Relaxed structures: Y5CoHg4

Hydrostatic pressure was applied to Y5CoHg4. The atoms and the lattice relaxed at each pressure.

Y5CoHg4 (P4/mmm), spin-polarized, relaxed in PBEsol:
{"group": "P4/mmm", "cell": {"a": 3.53, "c": 18.674}, "sites": [["Co", "1d", 0.5, 0.5, 0.5], ["Hg", "2h", 0.5, 0.5, 0.1035], ["Hg", "2h", 0.5, 0.5, 0.3101], ["Y", "1a", 0, 0, 0], ["Y", "2g", 0, 0, 0.2076], ["Y", "2g", 0, 0, 0.4155]]}

Y5CoHg4 (P4/mmm), spin-polarized, relaxed in HSE06:
{"group": "P4/mmm", "cell": {"a": 3.648, "c": 18.533}, "sites": [["Co", "1d", 0.5, 0.5, 0.5], ["Hg", "2h", 0.5, 0.5, 0.1011], ["Hg", "2h", 0.5, 0.5, 0.3084], ["Y", "1a", 0, 0, 0], ["Y", "2g", 0, 0, 0.2036], ["Y", "2g", 0, 0, 0.4112]]}

Y5CoHg4 (P4/mmm), at 0.5 GPa, spin-polarized, relaxed in r2SCAN:
{"group": "P4/mmm", "cell": {"a": 3.613, "c": 18.495}, "sites": [["Co", "1d", 0.5, 0.5, 0.5], ["Hg", "2h", 0.5, 0.5, 0.1018], ["Hg", "2h", 0.5, 0.5, 0.3089], ["Y", "1a", 0, 0, 0], ["Y", "2g", 0, 0, 0.205], ["Y", "2g", 0, 0, 0.4125]]}

Y5CoHg4 (P4/mmm), at 0.5 GPa, spin-polarized, relaxed in PBEsol:
{"group": "P4/mmm", "cell": {"a": 3.519, "c": 18.669}, "sites": [["Co", "1d", 0.5, 0.5, 0.5], ["Hg", "2h", 0.5, 0.5, 0.1037], ["Hg", "2h", 0.5, 0.5, 0.3102], ["Y", "1a", 0, 0, 0], ["Y", "2g", 0, 0, 0.2077], ["Y", "2g", 0, 0, 0.4156]]}

Y5CoHg4 (P4/mmm), at 0.5 GPa, spin-polarized, relaxed in HSE06:
{"group": "P4/mmm", "cell": {"a": 3.639, "c": 18.491}, "sites": [["Co", "1d", 0.5, 0.5, 0.5], ["Hg", "2h", 0.5, 0.5, 0.1012], ["Hg", "2h", 0.5, 0.5, 0.3084], ["Y", "1a", 0, 0, 0], ["Y", "2g", 0, 0, 0.2037], ["Y", "2g", 0, 0, 0.4113]]}

Y5CoHg4 (P4/mmm), at 1 GPa, spin-polarized, relaxed in r2SCAN:
{"group": "P4/mmm", "cell": {"a": 3.605, "c": 18.456}, "sites": [["Co", "1d", 0.5, 0.5, 0.5], ["Hg", "2h", 0.5, 0.5, 0.1018], ["Hg", "2h", 0.5, 0.5, 0.3089], ["Y", "1a", 0, 0, 0], ["Y", "2g", 0, 0, 0.205], ["Y", "2g", 0, 0, 0.4126]]}

Y5CoHg4 (P4/mmm), at 1 GPa, spin-polarized, relaxed in PBEsol:
{"group": "P4/mmm", "cell": {"a": 3.509, "c": 18.652}, "sites": [["Co", "1d", 0.5, 0.5, 0.5], ["Hg", "2h", 0.5, 0.5, 0.1037], ["Hg", "2h", 0.5, 0.5, 0.3104], ["Y", "1a", 0, 0, 0], ["Y", "2g", 0, 0, 0.2078], ["Y", "2g", 0, 0, 0.4157]]}

Y5CoHg4 (P4/mmm), at 1 GPa, spin-polarized, relaxed in HSE06:
{"group": "P4/mmm", "cell": {"a": 3.631, "c": 18.451}, "sites": [["Co", "1d", 0.5, 0.5, 0.5], ["Hg", "2h", 0.5, 0.5, 0.1012], ["Hg", "2h", 0.5, 0.5, 0.3085], ["Y", "1a", 0, 0, 0], ["Y", "2g", 0, 0, 0.2037], ["Y", "2g", 0, 0, 0.4113]]}

Y5CoHg4 (P4/mmm), at 2 GPa, spin-polarized, relaxed in r2SCAN:
{"group": "P4/mmm", "cell": {"a": 3.59, "c": 18.384}, "sites": [["Co", "1d", 0.5, 0.5, 0.5], ["Hg", "2h", 0.5, 0.5, 0.1019], ["Hg", "2h", 0.5, 0.5, 0.309], ["Y", "1a", 0, 0, 0], ["Y", "2g", 0, 0, 0.2052], ["Y", "2g", 0, 0, 0.4127]]}

Y5CoHg4 (P4/mmm), at 2 GPa, spin-polarized, relaxed in PBEsol:
{"group": "P4/mmm", "cell": {"a": 3.49, "c": 18.628}, "sites": [["Co", "1d", 0.5, 0.5, 0.5], ["Hg", "2h", 0.5, 0.5, 0.1039], ["Hg", "2h", 0.5, 0.5, 0.3106], ["Y", "1a", 0, 0, 0], ["Y", "2g", 0, 0, 0.2081], ["Y", "2g", 0, 0, 0.4159]]}

Y5CoHg4 (P4/mmm), at 2 GPa, spin-polarized, relaxed in HSE06:
{"group": "P4/mmm", "cell": {"a": 3.614, "c": 18.378}, "sites": [["Co", "1d", 0.5, 0.5, 0.5], ["Hg", "2h", 0.5, 0.5, 0.1012], ["Hg", "2h", 0.5, 0.5, 0.3086], ["Y", "1a", 0, 0, 0], ["Y", "2g", 0, 0, 0.2039], ["Y", "2g", 0, 0, 0.4114]]}
